Relaxed structures: NaFeO2

In NaFeO2, one Na atom in 8 was replaced by Ag, Hg or Pb. All runs used one cell of 32 atoms, in which the atoms and the lattice relaxed.

Ag substituting for Na in NaFeO2 (C2/m), 1 in 8, spin-polarized, relaxed in PBEsol (GPAW):
{"group": "C2/m", "cell": {"a": 10.644, "b": 11.919, "c": 6.395, "beta": 123.57}, "sites": [["Ag", "2a", 0, 0, 0], ["Fe", "2c", 0, 0, 0.5], ["Fe", "2d", 0, 0.5, 0.5], ["Fe", "4h", 0, 0.2518, 0.5], ["Fe", "8j", 0.2478, 0.374, 0.496], ["Na", "2b", 0, 0.5, 0], ["Na", "4g", 0, 0.2491, 0], ["Na", "8j", 0.2489, 0.125, 0.9995], ["O", "4i", 0.227, 0.5, 0.6926], ["O", "4i", 0.2341, 0, 0.6982], ["O", "8j", 0.0138, 0.3746, 0.2985], ["O", "8j", 0.015, 0.1271, 0.3026], ["O", "8j", 0.2348, 0.2502, 0.6999]]}

Hg substituting for Na in NaFeO2 (C2/m), 1 in 8, spin-polarized, relaxed in PBEsol (GPAW):
{"group": "C2/m", "cell": {"a": 10.658, "b": 11.986, "c": 6.43, "beta": 123.58}, "sites": [["Fe", "2c", 0, 0, 0.5], ["Fe", "2d", 0, 0.5, 0.5], ["Fe", "4h", 0, 0.2529, 0.5], ["Fe", "8j", 0.2448, 0.3739, 0.4883], ["Hg", "2a", 0, 0, 0], ["Na", "2b", 0, 0.5, 0], ["Na", "4g", 0, 0.2507, 0], ["Na", "8j", 0.2489, 0.3744, 0.9987], ["O", "4i", 0.2328, 0.5, 0.6967], ["O", "4i", 0.2338, 0, 0.701], ["O", "8j", 0.0145, 0.1254, 0.2986], ["O", "8j", 0.0151, 0.3755, 0.2976], ["O", "8j", 0.2319, 0.2493, 0.6981]]}

Pb substituting for Na in NaFeO2 (C2/m), 1 in 8, spin-polarized, relaxed in PBEsol (GPAW):
{"group": "C2/m", "cell": {"a": 10.702, "b": 12.041, "c": 6.455, "beta": 123.53}, "sites": [["Fe", "2c", 0, 0, 0.5], ["Fe", "2d", 0, 0.5, 0.5], ["Fe", "4h", 0, 0.2532, 0.5], ["Fe", "8j", 0.244, 0.373, 0.4884], ["Na", "2b", 0, 0.5, 0], ["Na", "4g", 0, 0.2543, 0], ["Na", "8j", 0.2456, 0.3726, 0.9998], ["O", "4i", 0.2305, 0.5, 0.696], ["O", "4i", 0.2306, 0, 0.6959], ["O", "8j", 0.0141, 0.1295, 0.2995], ["O", "8j", 0.0154, 0.376, 0.2982], ["O", "8j", 0.2345, 0.2509, 0.7002], ["Pb", "2a", 0, 0, 0]]}
